Relaxed structures: BaZn2AlGe

In BaZn2AlGe, a fraction x of the Ge atoms was replaced by Si. Every composition used one cell of 10 atoms with 2 of these sites, and the atoms and the lattice relaxed.

BaZn2AlGe (Fmm2), relaxed in r2SCAN (our DFT code):
{"group": "Fmm2", "cell": {"a": 6.349, "b": 6.351, "c": 10.908}, "sites": [["Al", "4a", 0, 0, 0.6235], ["Ba", "4a", 0, 0, 0.9997], ["Ge", "4a", 0, 0, 0.3818], ["Zn", "8b", 0.25, 0.25, 0.25]]}

BaZn2AlGe (Fmm2), relaxed in PBEsol (our DFT code):
{"group": "Fmm2", "cell": {"a": 6.288, "b": 6.293, "c": 10.743}, "sites": [["Al", "4a", 0, 0, 0.6234], ["Ba", "4a", 0, 0, 0.0004], ["Ge", "4a", 0, 0, 0.3806], ["Zn", "8b", 0.25, 0.25, 0.2503]]}

BaZn2AlGe (Fmm2), relaxed in vdW-DF3-opt2 (Quantum ESPRESSO):
{"group": "Fmm2", "cell": {"a": 6.361, "b": 6.373, "c": 10.71}, "sites": [["Al", "4a", 0, 0, 0.6247], ["Ba", "4a", 0, 0, 0.0006], ["Ge", "4a", 0, 0, 0.3811], ["Zn", "8b", 0.25, 0.25, 0.2494]]}

BaZn2AlGe (Fmm2), relaxed in LDA (VASP):
{"group": "Fmm2", "cell": {"a": 6.232, "b": 6.241, "c": 10.591}, "sites": [["Al", "4a", 0, 0, 0.624], ["Ba", "4a", 0, 0, 0.0006], ["Ge", "4a", 0, 0, 0.3798], ["Zn", "8b", 0.25, 0.25, 0.2503]]}

BaZn2AlGe (Fmm2), relaxed in r2SCAN+SOC (our DFT code):
{"group": "Fmm2", "cell": {"a": 6.345, "b": 6.348, "c": 10.915}, "sites": [["Al", "4a", 0, 0, 0.6234], ["Ba", "4a", 0, 0, 0.9997], ["Ge", "4a", 0, 0, 0.3819], ["Zn", "8b", 0.25, 0.25, 0.25]]}

BaZn2AlGe (Fmm2), relaxed in HSE06 (our DFT code):
{"group": "Fmm2", "cell": {"a": 6.349, "b": 6.351, "c": 11.05}, "sites": [["Al", "4a", 0, 0, 0.3798], ["Ba", "4a", 0, 0, 0.0001], ["Ge", "4a", 0, 0, 0.6167], ["Zn", "8b", 0.25, 0.25, 0.2492]]}

BaZn2AlGe (Fmm2), relaxed in HISS (our DFT code):
{"group": "Fmm2", "cell": {"a": 6.32, "b": 6.322, "c": 11.026}, "sites": [["Al", "4a", 0, 0, 0.3804], ["Ba", "4a", 0, 0, 0.0001], ["Ge", "4a", 0, 0, 0.6172], ["Zn", "8b", 0.25, 0.25, 0.2487]]}

Ba2Zn4Al2SiGe (Amm2), relaxed in PBEsol (our DFT code):
{"group": "Amm2", "cell": {"a": 6.278, "b": 6.273, "c": 10.656}, "sites": [["Al", "2a", 0, 0, 0.6216], ["Al", "2b", 0.5, 0, 0.1232], ["Ba", "2a", 0, 0, 0.0028], ["Ba", "2b", 0.5, 0, 0.4974], ["Ge", "2a", 0, 0, 0.3755], ["Si", "2b", 0.5, 0, 0.8833], ["Zn", "8f", 0.2584, 0.2396, 0.7516]]}

Ba2Zn4Al2SiGe (Amm2), relaxed in vdW-DF3-opt2 (Quantum ESPRESSO):
{"group": "Amm2", "cell": {"a": 6.355, "b": 6.344, "c": 10.643}, "sites": [["Al", "2a", 0, 0, 0.623], ["Al", "2b", 0.5, 0, 0.1239], ["Ba", "2a", 0, 0, 0.0032], ["Ba", "2b", 0.5, 0, 0.4975], ["Ge", "2a", 0, 0, 0.3766], ["Si", "2b", 0.5, 0, 0.8834], ["Zn", "8f", 0.2582, 0.2402, 0.7506]]}

Ba2Zn4Al2SiGe (Amm2), relaxed in LDA (VASP):
{"group": "Amm2", "cell": {"a": 6.225, "b": 6.217, "c": 10.527}, "sites": [["Al", "2a", 0, 0, 0.6221], ["Al", "2b", 0.5, 0, 0.1241], ["Ba", "2a", 0, 0, 0.003], ["Ba", "2b", 0.5, 0, 0.4976], ["Ge", "2a", 0, 0, 0.3748], ["Si", "2b", 0.5, 0, 0.8827], ["Zn", "8f", 0.258, 0.2397, 0.7515]]}

Ba2Zn4Al2SiGe (Amm2), relaxed in r2SCAN+SOC (our DFT code):
{"group": "Amm2", "cell": {"a": 6.348, "b": 6.342, "c": 10.794}, "sites": [["Al", "2a", 0, 0, 0.6223], ["Al", "2b", 0.5, 0, 0.1229], ["Ba", "2a", 0, 0, 0.0024], ["Ba", "2b", 0.5, 0, 0.4972], ["Ge", "2a", 0, 0, 0.3771], ["Si", "2b", 0.5, 0, 0.8837], ["Zn", "8f", 0.2592, 0.2394, 0.7511]]}

Ba2Zn4Al2SiGe (Amm2), relaxed in HSE06 (our DFT code):
{"group": "Amm2", "cell": {"a": 6.327, "b": 6.331, "c": 10.979}, "sites": [["Al", "2a", 0, 0, 0.3806], ["Al", "2b", 0.5, 0, 0.8814], ["Ba", "2a", 0, 0, 0.9989], ["Ba", "2b", 0.5, 0, 0.5017], ["Ge", "2a", 0, 0, 0.6195], ["Si", "2b", 0.5, 0, 0.1155], ["Zn", "8f", 0.2565, 0.2434, 0.2481]]}

Ba2Zn4Al2SiGe (Amm2), relaxed in HISS (our DFT code):
{"group": "Amm2", "cell": {"a": 6.298, "b": 6.304, "c": 10.96}, "sites": [["Al", "2a", 0, 0, 0.3812], ["Al", "2b", 0.5, 0, 0.8817], ["Ba", "2a", 0, 0, 0.999], ["Ba", "2b", 0.5, 0, 0.5016], ["Ge", "2a", 0, 0, 0.6199], ["Si", "2b", 0.5, 0, 0.1159], ["Zn", "8f", 0.2564, 0.2434, 0.2477]]}

BaZn2AlSi (Fmm2), relaxed in r2SCAN (our DFT code):
{"group": "Fmm2", "cell": {"a": 6.31, "b": 6.312, "c": 10.772}, "sites": [["Al", "4a", 0, 0, 0.6205], ["Ba", "4a", 0, 0, 0], ["Si", "4a", 0, 0, 0.3796], ["Zn", "8b", 0.25, 0.25, 0.2525]]}

BaZn2AlSi (Fmm2), relaxed in PBEsol (our DFT code):
{"group": "Fmm2", "cell": {"a": 6.233, "b": 6.236, "c": 10.647}, "sites": [["Al", "4a", 0, 0, 0.6202], ["Ba", "4a", 0, 0, 0], ["Si", "4a", 0, 0, 0.3788], ["Zn", "8b", 0.25, 0.25, 0.253]]}

BaZn2AlSi (Fmm2), relaxed in vdW-DF3-opt2 (Quantum ESPRESSO):
{"group": "Fmm2", "cell": {"a": 6.313, "b": 6.322, "c": 10.611}, "sites": [["Al", "4a", 0, 0, 0.6214], ["Ba", "4a", 0, 0, 0.0007], ["Si", "4a", 0, 0, 0.379], ["Zn", "8b", 0.25, 0.25, 0.252]]}

BaZn2AlSi (Fmm2), relaxed in r2SCAN+SOC (our DFT code):
{"group": "Fmm2", "cell": {"a": 6.308, "b": 6.309, "c": 10.778}, "sites": [["Al", "4a", 0, 0, 0.6204], ["Ba", "4a", 0, 0, 0], ["Si", "4a", 0, 0, 0.3797], ["Zn", "8b", 0.25, 0.25, 0.2525]]}

BaZn2AlSi (Fmm2), relaxed in HSE06 (our DFT code):
{"group": "Fmm2", "cell": {"a": 6.299, "b": 6.302, "c": 10.931}, "sites": [["Al", "4a", 0, 0, 0.3827], ["Ba", "4a", 0, 0, 0.0004], ["Si", "4a", 0, 0, 0.6182], ["Zn", "8b", 0.25, 0.25, 0.2468]]}
